Crystal record: GaAlS3 (Cm)

GaAlS3 was modelled from GaAlO3 (Cm; itself made from Ga2O3 by substitution) by replacing O by S.

How was it computed?
We optimised the atoms and lattice with plane-wave PBEsol in VASP, keeping the symmetry. We then ran the hybrid HSE06@PBE (GPAW) on the result. For comparison we relaxed it with the machine-learned potential MACE-MPA-0.

Computing times, on virtual CPUs of a shared server
Method | k-points | One run
PBEsol (VASP) | 7×7×4 | not given
HSE06@PBE (GPAW) | 4×4×2 | 4.6 min on 4 CPUs
MACE-MPA-0 | n/a | under 1 s on 1 CPU
One run is the wall time to compute the 10-atom cell from scratch, at fixed geometry with those k-points, plus any analysis of its bands, orbitals and charges, which differs between methods.

The HSE06@PBE k-mesh misses a band edge, which was reached by a step of 0.22 eV along the PBEsol bands. The formation energy's elemental references include the S8 molecule.

Where are the atoms?
data_GaAlS3
_symmetry_space_group_name_H-M 'Cm'
_symmetry_Int_Tables_number 8
_cell_length_a 15.293
_cell_length_b 3.611
_cell_length_c 6.975
_cell_angle_alpha 90
_cell_angle_beta 102.97
_cell_angle_gamma 90
loop_
_atom_site_label
_atom_site_fract_x
_atom_site_fract_y
_atom_site_fract_z
S1 0.5009 0 0.2216
S2 0.4998 0 0.7144
S3 0.1715 0 0.5658
S4 0.8282 0 0.4396
S5 0.8192 0 0.9045
S6 0.1789 0 0.1135
Al1 0.662 0 0.3254
Al2 0.9129 0 0.2061
Ga1 0.3395 0 0.6981
Ga2 0.0872 0 0.8109

What does the calculation predict?
Method | Band gap (eV) | Formation energy (eV/atom) | Volume per atom (Å³) | Bulk modulus (GPa)
PBEsol | 1.26 | −0.836 | 18.77 | n/a
HSE06@PBE | 2.22 | n/a | n/a | n/a
MACE-MPA-0 | n/a | −0.797 | 19.58 | 73

In PBEsol the gap is nearly direct; the valence edge is mainly S p; the conduction edge is mainly Ga s and S p.

What is known of its stability?
At 0 K, MACE-MPA-0 finds no imaginary vibration in a supercell of 80 atoms.